Relaxed structures: Mg2ZnO3

Biaxial strain was applied to Mg2ZnO3 in the (0001) plane. Positive strain is tensile. The atoms and the rest of the lattice relaxed, so that the only stress is the imposed one.

Mg2ZnO3 (P3m1), -1.6% biaxial strain in the (0001) plane, relaxed in LDA (VASP):
{"group": "P3m1", "cell": {"a": 3.187, "c": 15.447}, "sites": [["Mg", "1a", 0, 0, 0.4961], ["Mg", "1a", 0, 0, 0.8291], ["Mg", "1c", "2/3", "1/3", 0.6627], ["Mg", "1c", "2/3", "1/3", 0.9956], ["O", "1a", 0, 0, 0.0333], ["O", "1a", 0, 0, 0.3691], ["O", "1a", 0, 0, 0.7025], ["O", "1c", "2/3", "1/3", 0.2008], ["O", "1c", "2/3", "1/3", 0.5361], ["O", "1c", "2/3", "1/3", 0.8689], ["Zn", "1a", 0, 0, 0.1598], ["Zn", "1c", "2/3", "1/3", 0.3276]]}

Mg2ZnO3 (P3m1), -0.8% biaxial strain in the (0001) plane, relaxed in LDA (VASP):
{"group": "P3m1", "cell": {"a": 3.213, "c": 15.314}, "sites": [["Mg", "1a", 0, 0, 0.4967], ["Mg", "1a", 0, 0, 0.8298], ["Mg", "1c", "2/3", "1/3", 0.6634], ["Mg", "1c", "2/3", "1/3", 0.9963], ["O", "1a", 0, 0, 0.0326], ["O", "1a", 0, 0, 0.3683], ["O", "1a", 0, 0, 0.7019], ["O", "1c", "2/3", "1/3", 0.2], ["O", "1c", "2/3", "1/3", 0.5355], ["O", "1c", "2/3", "1/3", 0.8683], ["Zn", "1a", 0, 0, 0.1606], ["Zn", "1c", "2/3", "1/3", 0.3283]]}

Mg2ZnO3 (P3m1), +0.8% biaxial strain in the (0001) plane, relaxed in LDA (VASP):
{"group": "P3m1", "cell": {"a": 3.265, "c": 14.983}, "sites": [["Mg", "1a", 0, 0, 0.4985], ["Mg", "1a", 0, 0, 0.8315], ["Mg", "1c", "2/3", "1/3", 0.6653], ["Mg", "1c", "2/3", "1/3", 0.9979], ["O", "1a", 0, 0, 0.0307], ["O", "1a", 0, 0, 0.3665], ["O", "1a", 0, 0, 0.7003], ["O", "1c", "2/3", "1/3", 0.1979], ["O", "1c", "2/3", "1/3", 0.5341], ["O", "1c", "2/3", "1/3", 0.8665], ["Zn", "1a", 0, 0, 0.1623], ["Zn", "1c", "2/3", "1/3", 0.3301]]}

Mg2ZnO3 (P3m1), +1.6% biaxial strain in the (0001) plane, relaxed in LDA (VASP):
{"group": "P3m1", "cell": {"a": 3.29, "c": 14.776}, "sites": [["Mg", "1a", 0, 0, 0.4998], ["Mg", "1a", 0, 0, 0.8326], ["Mg", "1c", "2/3", "1/3", 0.6666], ["Mg", "1c", "2/3", "1/3", 0.9989], ["O", "1a", 0, 0, 0.0293], ["O", "1a", 0, 0, 0.3655], ["O", "1a", 0, 0, 0.6993], ["O", "1c", "2/3", "1/3", 0.1965], ["O", "1c", "2/3", "1/3", 0.5333], ["O", "1c", "2/3", "1/3", 0.8654], ["Zn", "1a", 0, 0, 0.1632], ["Zn", "1c", "2/3", "1/3", 0.3313]]}

Mg2ZnO3 (P3m1), +1.6% biaxial strain in the (0001) plane, other dimensions held, relaxed in LDA (VASP):
{"group": "P3m1", "cell": {"a": 3.29, "c": 15.156}, "sites": [["Mg", "1a", 0, 0, 0.4979], ["Mg", "1a", 0, 0, 0.8314], ["Mg", "1c", "2/3", "1/3", 0.6649], ["Mg", "1c", "2/3", "1/3", 0.9979], ["O", "1a", 0, 0, 0.0314], ["O", "1a", 0, 0, 0.3664], ["O", "1a", 0, 0, 0.7006], ["O", "1c", "2/3", "1/3", 0.1981], ["O", "1c", "2/3", "1/3", 0.5341], ["O", "1c", "2/3", "1/3", 0.8671], ["Zn", "1a", 0, 0, 0.1621], ["Zn", "1c", "2/3", "1/3", 0.3295]]}
